Computed properties of Al2TaNbN4O2 (P1)

This crystal was built from AlNbN2O (Cc; itself made from Si2N2O by substitution) by replacing 50% of the Nb by Ta in an ordered pattern.

VASP relaxed the cell in PBE, with PBE PAW potentials (N, O, Al, Nb_sv, Ta_pv), a 520 eV cutoff, Gaussian smearing of 0.02 eV. That geometry also served for the hybrid HSE06@PBE (GPAW). A copy was also relaxed with the machine-learned potential MACE-MPA-0.

Computing times, on virtual CPUs of a shared server
Method | k-points | One run
PBE (VASP) | 5×5×5 | not given
SCAN (VASP) | 5×5×5 | not given
HSE06@PBE (GPAW) | 3×3×3 | 7 min on 4 CPUs
MACE-MPA-0 | n/a | under 1 s on 1 CPU
One run is the wall time to compute the 10-atom cell from scratch, at fixed geometry with those k-points, plus any analysis of its bands, orbitals and charges, which differs between methods.

In PBE, the valence edge lies off the points of symmetry and was only roughly located, which at times puts the hole mass 10% or more off.

The crystal is triclinic (P1). Its primitive cell in extended XYZ format, in Å:
10
Lattice="-5.8334 0.0051 -0.0011 -2.6431 5.2103 -0.0002 -0.0819 0.0494 -5.4503" pbc="T T T"
N -1.589 1.873 -3.359
N -6.95 3.449 -0.565
N -2.338 0.539 -0.633
N -6.247 4.668 -3.29
O -5.191 1.006 -1.278
O -3.286 4.227 -3.985
Al -7.48 3.589 -4.205
Al -6.536 5.028 -1.472
Ta -1.047 1.759 -1.473
Nb -2.088 0.161 -4.194

Ta has 3 N at 1.92 to 1.97 and 1 O at 1.86 Å; Nb has 3 N at 1.90 to 1.97 and 1 O at 1.85 Å; Al has 3 N at 1.87 to 1.91 and 1 O at 1.77 Å.

Property | Method and value
Band gap (eV) | PBE gives 2.84, HSE06@PBE gives 4.30
Formation energy (eV/atom) | PBE gives −1.595, MACE-MPA-0 gives −1.602
Volume per atom (Å³) | PBE gives 16.56, MACE-MPA-0 gives 16.82
Bulk modulus (GPa) | MACE-MPA-0 gives 103
Harmonic-mean electron mass (m_e) | PBE gives 2.965
Harmonic-mean hole mass (m_e) | PBE gives 2.26

In PBE the gap is indirect; the valence edge is mainly N p and O p; the conduction edge is mainly Nb d and Ta d.

At 0 K, MACE-MPA-0 finds no imaginary vibration in a supercell of 80 atoms.